Relaxed structures: K2AgAsI6

In K2AgAsI6 at 2 GPa, every K atom was replaced by Na, Rb, Cs or Tl. Each began in the structure of K2AgAsI6, and the atoms and the lattice relaxed at 2 GPa within its symmetry.

Na2AgAsI6 (Fm-3m), at 2 GPa, relaxed in PBE (VASP):
{"group": "Fm-3m", "cell": {"a": 11.343}, "sites": [["Ag", "4b", 0, 0, 0.5], ["As", "4a", 0, 0, 0], ["I", "24e", 0, 0, 0.2477], ["Na", "8c", 0.25, 0.25, 0.25]]}

Rb2AgAsI6 (Fm-3m), at 2 GPa, relaxed in PBE (VASP):
{"group": "Fm-3m", "cell": {"a": 11.464}, "sites": [["Ag", "4b", 0, 0, 0.5], ["As", "4a", 0, 0, 0], ["I", "24e", 0, 0, 0.2472], ["Rb", "8c", 0.25, 0.25, 0.25]]}

Cs2AgAsI6 (Fm-3m), at 2 GPa, relaxed in PBE (VASP):
{"group": "Fm-3m", "cell": {"a": 11.533}, "sites": [["Ag", "4b", 0, 0, 0.5], ["As", "4a", 0, 0, 0], ["Cs", "8c", 0.25, 0.25, 0.25], ["I", "24e", 0, 0, 0.247]]}

Tl2AgAsI6 (Fm-3m), at 2 GPa, relaxed in PBE (VASP):
{"group": "Fm-3m", "cell": {"a": 11.362}, "sites": [["Ag", "4b", 0, 0, 0.5], ["As", "4a", 0, 0, 0], ["I", "24e", 0, 0, 0.2477], ["Tl", "8c", 0.25, 0.25, 0.25]]}
